Monoclinic Ga2B4N5As from first principles

This crystal was modelled from Al2B4N5P (Cm; itself made from BN by substitution) by replacing P by As, then replacing Al by Ga.

The geometry is from r2SCAN+rVV10 (our DFT code, 500 eV cutoff) under symmetry constraints. Values from rVV10 (our DFT code) follow a separate relaxation.

Computing times, on virtual CPUs of a shared Intel Xeon (Granite Rapids) server
Method | k-points | One run
r2SCAN+rVV10 (our DFT code) | 11×11×11 | 2.5 min on 8 CPUs
r2SCAN+rVV10 (VASP) | 11×11×11 | not given
rVV10 (our DFT code) | 11×11×11 | 2.8 min on 6 CPUs
One run is the wall time to compute the 12-atom cell from scratch, at fixed geometry with those k-points, plus any analysis of its bands, orbitals and charges, which differs between methods.

A machine-learned potential finds that this structure, once disturbed, distorts and gains at least 51 meV per atom. The density of states is a broadened average over interpolated bands, and can be 20% or more from the value at the Fermi level itself. The orbitals' densities at the program's own Fermi level add up to more than the r2SCAN+rVV10 density of states. Two such values in three are over 10% too low, and some by half.

Property | r2SCAN+rVV10 | rVV10
Formation energy (eV/atom) | −0.661 | −0.582
Volume per atom (Å³) | 12.75 | 13.44
Density of states within 0.4 eV of E_F (states/eV per atom) | 0.10 | 0.11

It has no band gap in r2SCAN+rVV10, and the states at the Fermi level are mainly N p and As p.

The crystal is monoclinic (Cm). Its primitive cell in extended XYZ format, in Å:
12
Lattice="0 -2.5777 0 -7.3012 1.2888 -0.6268 -3.0457 1.2888 -8.3921" pbc="T T T"
B -3.007 -1.289 -2.657
B -1.095 0 -1.679
B -7.099 1.289 -6.597
B -4.91 0 -6.53
N -8.514 1.289 -6.559
N -1.685 -1.289 -1.986
N -6.361 0 -6.591
N -4.208 1.289 -6.474
N -3.607 0 -2.937
Ga -9.639 0 -7.137
Ga -5.418 0 -3.545
As -6.539 -1.289 -1.422